Tetragonal Cr4Fe3RuN2 from first principles

This crystal was modelled from Cr2Fe2N (P4/mmm; itself made from Mn4N by substitution) by replacing 25% of the Fe by Ru in an ordered pattern.

How was it computed?
VASP relaxed the cell in PBEsol, with PBE PAW potentials (N, Cr_pv, Fe, Ru_pv), a 520 eV cutoff, Gaussian smearing of 0.1 eV. A copy was also relaxed with the machine-learned potential MACE-MPA-0.

Computing times, on virtual CPUs of a shared server
Method | k-points | One run
PBEsol (VASP) | 9×9×9 | 3.4 min on 12 CPUs
MACE-MPA-0 | n/a | under 1 s on 1 CPU
One run is the wall time to compute the 10-atom cell from scratch, at fixed geometry with those k-points, plus any analysis of its bands, orbitals and charges, which differs between methods.

A machine-learned potential finds that this structure, once disturbed, distorts and gains at least 7 meV per atom. The spins were started parallel, and another order may lie lower. The k-mesh alone can make changes of about 3% in the density of states, so its trend here is hardly resolved.

Where are the atoms?
data_Cr4Fe3RuN2
_symmetry_space_group_name_H-M 'I4/mmm'
_symmetry_Int_Tables_number 139
_cell_length_a 5.302
_cell_length_b 5.302
_cell_length_c 7.375
_cell_angle_alpha 90
_cell_angle_beta 90
_cell_angle_gamma 90
loop_
_atom_site_label
_atom_site_fract_x
_atom_site_fract_y
_atom_site_fract_z
N1 0 0.5 0.25
Cr1 0.25 0.25 0.25
Ru1 0 0 0
Fe1 0 0 0.5
Fe2 0 0.5 0

What does the calculation predict?
Formation energy (eV/atom): MACE-MPA-0 gives −0.135
Volume per atom (Å³): MACE-MPA-0 gives 10.54
Bulk modulus (GPa): MACE-MPA-0 gives 205

What is known of its stability?
At 0 K, MACE-MPA-0 finds it unstable, with imaginary vibration at the zone centre (down to 89i cm⁻¹).